TaMoWReSe8 (Pmm2)

This crystal was derived from TaMo2ReSe8 (Pmm2; itself made from MoSe2 by substitution) by replacing 50% of the Mo by W in an ordered pattern.

Method
r2SCAN+D3(BJ): meta-GGA DFT (our DFT code), gave the structure
HSE06+D3(BJ): hybrid DFT (our DFT code), relaxed for itself
rVV10: plane-wave DFT (our DFT code), relaxed for itself

Computing times, on virtual CPUs of a shared AMD EPYC server
Method | k-points | One run
r2SCAN+D3(BJ) (our DFT code) | 10×3×6 | 3.5 min on 1 CPU
rVV10 (our DFT code) | 10×3×6 | 2.5 min on 1 CPU
MS-B86bl (VASP) | 10×3×6 | not given
r2SCAN (VASP) | 10×3×6 | not given
HSE06+D3(BJ) (our DFT code) | 10×3×6 | 2 min on 8 CPUs
One run is the wall time to compute the 12-atom cell from scratch, at fixed geometry with those k-points, plus any analysis of its bands, orbitals and charges, which differs between methods.

HSE06+D3(BJ) (our DFT code): In tests on layered crystals, this functional made a layer's own lattice about 1% too small, and put the layers about 3% too close. HSE06+D3(BJ) tends to make a metal's bands too wide and its moments too large, so a GGA is often nearer to measurement. The density of states is a broadened average over interpolated bands, and can be 20% or more from the value at the Fermi level itself.

Structure
The crystal is orthorhombic (Pmm2). Its primitive cell in JSON:
{"lattice_angstrom": [[3.3611, 0.0, 0.0], [0.0, 12.6848, 0.0], [0.0, 0.0, 5.7831]], "species": ["Se", "Se", "Se", "Se", "Se", "Se", "Se", "Se", "W", "Mo", "Ta", "Re"], "fractional": [[0.5, 0.6301, 0.6708], [0.0, 0.1251, 0.83], [0.5, 0.3699, 0.6708], [0.0, 0.8749, 0.83], [0.0, 0.6319, 0.1638], [0.5, 0.13, 0.335], [0.0, 0.3681, 0.1638], [0.5, 0.87, 0.335], [0.0, 0.5, 0.8346], [0.0, 0.0, 0.1746], [0.5, 0.5, 0.3319], [0.5, 0.0, 0.6597]]}

Stability
At 0 K, rVV10 finds no imaginary vibration at the zone centre.

Properties
Property | r2SCAN+D3(BJ) | HSE06+D3(BJ) | rVV10
Formation energy (eV/atom) | −0.625 | −0.640 | −0.466
Volume per atom (Å³) | 20.55 | 18.81 | 21.43
Bulk modulus (GPa) | 51 | n/a | 49
Density of states within 0.4 eV of E_F (states/eV per atom) | 0.39 | 0.27 | 0.47
Shear modulus (GPa) | 36 | n/a | 30

It has no band gap in r2SCAN+D3(BJ). It has none in HSE06+D3(BJ) either.